Relaxed structures: Ba2SnPbO6

Hydrostatic pressure was applied to Ba2SnPbO6. The atoms and the lattice relaxed at each pressure.

Ba2SnPbO6 (P4/mmm), at 2.5 GPa, relaxed in PBEsol (Quantum ESPRESSO):
{"group": "P4/mmm", "cell": {"a": 4.186, "c": 8.382}, "sites": [["Ba", "2h", 0.5, 0.5, 0.2556], ["O", "2e", 0, 0.5, 0.5], ["O", "2f", 0, 0.5, 0], ["O", "2g", 0, 0, 0.2581], ["Pb", "1a", 0, 0, 0], ["Sn", "1b", 0, 0, 0.5]]}

Ba2SnPbO6 (P4/mmm), at 5 GPa, relaxed in PBEsol (Quantum ESPRESSO):
{"group": "P4/mmm", "cell": {"a": 4.162, "c": 8.334}, "sites": [["Ba", "2h", 0.5, 0.5, 0.2554], ["O", "2e", 0, 0.5, 0.5], ["O", "2f", 0, 0.5, 0], ["O", "2g", 0, 0, 0.2578], ["Pb", "1a", 0, 0, 0], ["Sn", "1b", 0, 0, 0.5]]}

Ba2SnPbO6 (P4/mmm), at 10 GPa, relaxed in PBEsol (Quantum ESPRESSO):
{"group": "P4/mmm", "cell": {"a": 4.121, "c": 8.251}, "sites": [["Ba", "2h", 0.5, 0.5, 0.255], ["O", "2e", 0, 0.5, 0.5], ["O", "2f", 0, 0.5, 0], ["O", "2g", 0, 0, 0.2574], ["Pb", "1a", 0, 0, 0], ["Sn", "1b", 0, 0, 0.5]]}
